Relaxed structures: LiSc2NbO6

One point defect at a time was put into LiSc2NbO6: Sc vacancy (site 2 of 2); Nb vacancy. The perfect cell has 40 atoms. Its lattice was held, and the atoms relaxed.

LiSc2NbO6 (R3), relaxed in r2SCAN+rVV10:
{"group": "R3", "cell": {"a": 5.265, "c": 14.247}, "sites": [["Li", "3a", 0, 0, 0.9963], ["Nb", "3a", 0, 0, 0.4738], ["O", "9b", 0.0109, 0.7171, 0.3733], ["O", "9b", 0.0215, 0.3383, 0.5318], ["Sc", "3a", 0, 0, 0.2693], ["Sc", "3a", 0, 0, 0.7656]]}

A neutral Sc vacancy (site 2 of 2) in LiSc2NbO6 (R3), 40-atom cell, spin-polarized, relaxed in HSE06:
39
Lattice="-5.2724 -3.044 4.8031 0 -6.088 -4.8031 5.2724 -3.044 4.8031" pbc="T T T"
Li -0.005 -6.082 -4.592
O -1.052 -4.395 -1.988
Li -2.107 -4.432 -0.397
Li 2.497 -4.639 -0.174
O -1.974 -9.306 0.537
O 3.814 -6.087 0.502
O -1.777 -2.775 0.534
O 3.353 -9.31 0.613
O -4.45 -7.374 0.606
O -1.66 -5.926 0.699
O 0.802 -4.668 0.697
O 1.088 -1.522 0.667
O 0.664 -7.512 0.771
Sc -2.607 -7.66 1.462
Sc 2.649 -7.705 1.523
Sc -0.015 -2.977 1.511
Nb 0.178 -5.924 1.903
O -0.696 -7.639 2.579
O -0.923 -10.8 2.826
O -3.526 -6.167 2.826
O -0.853 -4.645 2.83
O 4.485 -4.596 2.826
O -3.64 -3.039 2.792
O 1.902 -9.165 2.851
O -3.108 -9.034 2.904
O 1.79 -6.142 2.857
O 1.661 -2.901 2.932
O -1.059 -1.888 2.909
Sc 0.045 -9.264 3.776
Sc -2.657 -4.567 3.912
Sc 2.65 -4.503 3.9
Li -0.107 -2.912 4.581
O 0.375 -7.842 5.278
O -1.891 -5.831 5.379
O 1.123 -4.692 5.351
Sc -0.093 -6.043 6.244
Nb 2.638 -4.672 6.821
Nb -0.003 -9.2 6.87
Nb -2.691 -4.513 6.852

A neutral Sc vacancy (site 2 of 2) in LiSc2NbO6 (R3), 40-atom cell, spin-polarized, relaxed in PBEsol:
39
Lattice="-5.2608 -3.0373 4.7498 0 -6.0747 -4.7498 5.2608 -3.0373 4.7498" pbc="T T T"
O -1.065 -4.377 -1.914
Li -2.256 -4.481 -0.357
Li 5.25 -9.11 0.009
O -1.947 -9.285 0.542
O 3.786 -6.098 0.508
O -1.805 -2.778 0.529
O 3.347 -9.302 0.608
O -4.434 -7.364 0.611
O 0.843 -4.615 0.625
O 1.08 -1.5 0.65
O 0.718 -7.528 0.718
O -1.644 -5.881 0.781
Sc -2.578 -7.608 1.436
Sc 2.67 -7.669 1.499
Sc -0.021 -2.965 1.459
Nb 0.184 -5.947 1.735
O -0.697 -7.648 2.58
O -0.882 -4.661 2.747
O -0.927 -10.8 2.848
O 1.761 -6.128 2.818
O 4.476 -4.565 2.829
O -3.662 -3.01 2.807
O 1.927 -9.115 2.871
O -3.09 -8.983 2.902
O -3.519 -6.181 2.864
O 1.622 -2.901 2.908
O -1.046 -1.92 2.907
Sc 0.052 -9.235 3.758
Sc 2.618 -4.516 3.831
Sc -2.657 -4.545 3.864
Li -2.722 -7.623 4.524
Li -0.049 -2.939 4.517
O 0.419 -7.815 5.246
O -1.884 -5.819 5.316
O 1.094 -4.659 5.293
Sc -0.09 -6.037 6.174
Nb 0.01 -9.184 6.82
Nb 2.639 -4.644 6.757
Nb -2.688 -4.492 6.796

A neutral Sc vacancy (site 2 of 2) in LiSc2NbO6 (R3), 40-atom cell, spin-polarized, relaxed in r2SCAN:
39
Lattice="-5.2794 -3.0481 4.776 0 -6.0961 -4.776 5.2794 -3.0481 4.776" pbc="T T T"
Li 0 -6.101 -4.727
O -1.06 -4.402 -1.944
Li -2.239 -4.461 -0.403
O -1.952 -9.327 0.544
O 3.812 -6.093 0.51
O -1.811 -2.793 0.541
O 3.37 -9.329 0.609
O -4.459 -7.395 0.603
O -1.663 -5.926 0.698
O 0.825 -4.649 0.654
O 1.087 -1.52 0.654
O 0.688 -7.538 0.752
Sc -2.606 -7.667 1.437
Sc 2.671 -7.702 1.49
Sc -0.029 -2.978 1.484
Nb 0.193 -5.94 1.828
O -0.717 -7.647 2.596
O -0.932 -10.83 2.849
O -3.514 -6.193 2.837
O 1.79 -6.153 2.839
O -0.863 -4.66 2.783
O 4.501 -4.593 2.842
O -3.661 -3.025 2.82
O 1.918 -9.147 2.867
O -3.12 -9.035 2.909
O 1.639 -2.914 2.929
O -1.05 -1.894 2.919
Sc 0.046 -9.269 3.767
Sc -2.644 -4.573 3.885
Sc 2.641 -4.519 3.874
Li -2.758 -7.666 4.563
Li -0.067 -2.939 4.552
O 0.431 -7.842 5.266
O -1.891 -5.856 5.348
O 1.105 -4.675 5.33
Sc -0.09 -6.051 6.211
Nb 2.644 -4.661 6.807
Nb -2.706 -4.519 6.832
Nb 0.006 -9.22 6.857

A neutral Sc vacancy (site 2 of 2) in LiSc2NbO6 (R3), 40-atom cell, spin-polarized, relaxed in r2SCAN+rVV10 (doubtful):
39
Lattice="-5.2648 -3.0396 4.7489 0 -6.0793 -4.7489 5.2648 -3.0396 4.7489" pbc="T T T"
O -1.055 -4.399 -1.928
O 3.807 -6.062 0.515
O -1.825 -2.798 0.545
O -1.929 -9.316 0.551
O 3.368 -9.306 0.602
O -4.446 -7.379 0.596
O 0.821 -4.639 0.641
O 1.082 -1.511 0.647
O 0.678 -7.517 0.725
O -1.661 -5.908 0.685
Sc -2.59 -7.652 1.424
Sc 2.67 -7.667 1.462
Sc -0.036 -2.968 1.469
Nb 0.181 -5.919 1.823
O -0.72 -7.619 2.586
O -3.485 -6.182 2.82
O 1.787 -6.148 2.824
O -0.844 -4.628 2.787
O 4.502 -4.581 2.839
O -3.658 -3.004 2.825
O -0.935 -10.813 2.855
O 1.913 -9.1 2.855
O -3.117 -9.011 2.907
O 1.621 -2.913 2.922
O -1.043 -1.875 2.912
Sc 0.039 -9.234 3.737
Sc 2.635 -4.513 3.848
Sc -2.636 -4.559 3.863
Li 2.979 -7.5 4.332
Li -2.743 -7.63 4.531
Li -0.053 -2.965 4.516
O 0.462 -7.815 5.238
O -1.892 -5.855 5.323
O 1.092 -4.647 5.303
Sc -0.089 -6.034 6.178
Nb 0.015 -9.204 6.822
Nb 2.636 -4.634 6.778
Nb -2.706 -4.511 6.804
Li 0.003 -6.084 9.484

A neutral Nb vacancy in LiSc2NbO6 (R3), 40-atom cell, spin-polarized, relaxed in HSE06:
{"group": "R3", "cell": {"a": 10.545, "c": 14.409}, "sites": [["Li", "3a", 0, 0, 0.9808], ["Li", "9b", 0.017, 0.5215, 0.0032], ["Nb", "9b", 0.0009, 0.507, 0.5287], ["O", "9b", 0.0046, 0.3278, 0.8058], ["O", "9b", 0.0149, 0.6985, 0.9593], ["O", "9b", 0.0157, 0.1906, 0.9585], ["O", "9b", 0.0226, 0.8122, 0.4548], ["O", "9b", 0.1536, 0.0052, 0.6369], ["O", "9b", 0.16, 0.67, 0.4704], ["O", "9b", 0.1642, 0.1573, 0.1395], ["O", "9b", 0.1767, 0.4784, 0.963], ["Sc", "3a", 0, 0, 0.237], ["Sc", "3a", 0, 0, 0.7285], ["Sc", "9b", 0.0085, 0.4988, 0.2321], ["Sc", "9b", 0.0113, 0.4972, 0.7299]]}

A neutral Nb vacancy in LiSc2NbO6 (R3), 40-atom cell, spin-polarized, relaxed in PBEsol:
{"group": "R3", "cell": {"a": 10.522, "c": 14.249}, "sites": [["Li", "3a", 0, 0, 0.9958], ["Li", "9b", 0.0136, 0.5174, 0.0086], ["Nb", "9b", 0.0018, 0.5095, 0.5279], ["O", "9b", 0.0049, 0.3277, 0.8044], ["O", "9b", 0.013, 0.6976, 0.9593], ["O", "9b", 0.0183, 0.1904, 0.9576], ["O", "9b", 0.0251, 0.8062, 0.455], ["O", "9b", 0.1601, 0.0086, 0.6358], ["O", "9b", 0.1611, 0.1534, 0.1374], ["O", "9b", 0.1619, 0.6733, 0.4667], ["O", "9b", 0.1774, 0.4787, 0.9637], ["Sc", "3a", 0, 0, 0.2371], ["Sc", "3a", 0, 0, 0.7197], ["Sc", "9b", 0.0075, 0.4984, 0.732], ["Sc", "9b", 0.0121, 0.498, 0.2317]]}

A neutral Nb vacancy in LiSc2NbO6 (R3), 40-atom cell, spin-polarized, relaxed in r2SCAN:
{"group": "R3", "cell": {"a": 10.559, "c": 14.328}, "sites": [["Li", "3a", 0, 0, 0.9925], ["Li", "9b", 0.0153, 0.5199, 0.0066], ["Nb", "9b", 0.0012, 0.5079, 0.5277], ["O", "9b", 0.0036, 0.3254, 0.8038], ["O", "9b", 0.0149, 0.6973, 0.9592], ["O", "9b", 0.0164, 0.1899, 0.9583], ["O", "9b", 0.0221, 0.8127, 0.4557], ["O", "9b", 0.1561, 0.0066, 0.6365], ["O", "9b", 0.1599, 0.6722, 0.468], ["O", "9b", 0.1627, 0.1555, 0.1374], ["O", "9b", 0.1756, 0.4789, 0.9626], ["Sc", "3a", 0, 0, 0.237], ["Sc", "3a", 0, 0, 0.7268], ["Sc", "9b", 0.0087, 0.4987, 0.2323], ["Sc", "9b", 0.009, 0.4962, 0.7305]]}

A neutral Nb vacancy in LiSc2NbO6 (R3), 40-atom cell, spin-polarized, relaxed in r2SCAN+rVV10:
{"group": "R3", "cell": {"a": 10.53, "c": 14.247}, "sites": [["Li", "3a", 0, 0, 0.997], ["Li", "9b", 0.0149, 0.5192, 0.0079], ["Nb", "9b", 0.0014, 0.5078, 0.5274], ["O", "9b", 0.0025, 0.323, 0.8024], ["O", "9b", 0.0144, 0.6511, 0.6263], ["O", "9b", 0.0164, 0.1892, 0.9583], ["O", "9b", 0.0209, 0.8149, 0.4567], ["O", "9b", 0.1566, 0.0082, 0.6357], ["O", "9b", 0.1593, 0.6733, 0.4671], ["O", "9b", 0.1622, 0.1546, 0.1364], ["O", "9b", 0.174, 0.4787, 0.9619], ["Sc", "3a", 0, 0, 0.237], ["Sc", "3a", 0, 0, 0.7271], ["Sc", "9b", 0.0083, 0.4955, 0.7309], ["Sc", "9b", 0.0091, 0.4992, 0.2328]]}
